Crystal record: CoNi3Cu4 (Cmm2)

The starting structure is that of Ni (Fm-3m), with 1/2 of the Ni replaced by Cu and 1/8 of the Ni replaced by Co in one ordered arrangement.

The geometry is from r2SCAN (500 eV cutoff) under symmetry constraints. Values from the hybrid HISS and PBEsol follow a separate relaxation.

Computing times, on virtual CPUs of a shared AMD EPYC server
Method | k-points | One run
r2SCAN | 10×10×8 | 3.4 min on 4 CPUs
PBEsol | 10×10×8 | 2.6 min on 2 CPUs
r2SCAN+rVV10 | 10×10×8 | 2.8 min on 2 CPUs
HSE06 | 8×8×7 | 2.7 min on 16 CPUs
HISS | 8×8×7 | 3.9 min on 16 CPUs
PBEsol+DMFT (w2dynamics) | 10×10×8 | not given
One run is the wall time to compute the 8-atom cell from scratch, at fixed geometry with those k-points, plus any analysis of its bands, orbitals and charges, which differs between methods. DMFT's k-points and times are for primitive cells, which can have fewer atoms, and one run covers its bands and all the iterations of its loop.

r2SCAN: This metal's shear constants change too much with the k-mesh or smearing to give. r2SCAN tends to overstate a metal's moments. HISS tends to make a metal's bands too wide and its moments too large, so a GGA is often nearer to measurement. HISS is a doubly range-separated hybrid on PBE, with exact exchange only at middle range. The density of states is a broadened average over interpolated bands, and can be 20% or more from the value at the Fermi level itself. Bulk CoNi3Cu4 was computed with parallel spins. At its relaxed geometry under PBEsol, one antiparallel start ends within 15 meV per magnetic atom, so the true order is left open. That test may not hold for r2SCAN, which finds much larger moments.

{"space_group": "Cmm2 (No. 35)", "abc_angstrom": [4.987, 7.072, 4.994], "angles": [90, 90, 90], "sites": [["Co", "2b", 0, 0.5, 0.7668], ["Ni", "4c", 0.25, 0.25, 0.9994], ["Ni", "2a", 0, 0, 0.2377], ["Cu", "2b", 0, 0.5, 0.2577], ["Cu", "4c", 0.25, 0.25, 0.4976], ["Cu", "2a", 0, 0, 0.7438]]}

Property | r2SCAN | HISS | PBEsol
Formation energy (eV/atom) | 0.086 | n/a | 0.073
Spin moment per atom (μB) | 0.44 | 0.63 | 0.32
Volume per atom (Å³) | 11.01 | n/a | 10.82
Bulk modulus (GPa) | 179 | n/a | 197
Density of states at E_F (states/eV per atom) | 0.72 | 0.26 | 1.14

It has no band gap in r2SCAN, and the states at the Fermi level are mainly Ni d and Co d. It has none in HISS either. Dynamical mean-field theory (PBEsol+DMFT in w2dynamics; U = 7.3 eV and J = 0.88 eV on Co d; U = 8.5 eV and J = 0.93 eV on Ni d) describes the paramagnet at 600 K. Such results depend on U and J. The paramagnet is a metal whose quasiparticles are damped, so its mass enhancement is rough. It has a mass enhancement of 3.6 and unscreened d moments of up to 1.4 μB.

At 0 K, PBEsol finds no imaginary vibration at the zone centre. In r2SCAN it is unstable against its elements.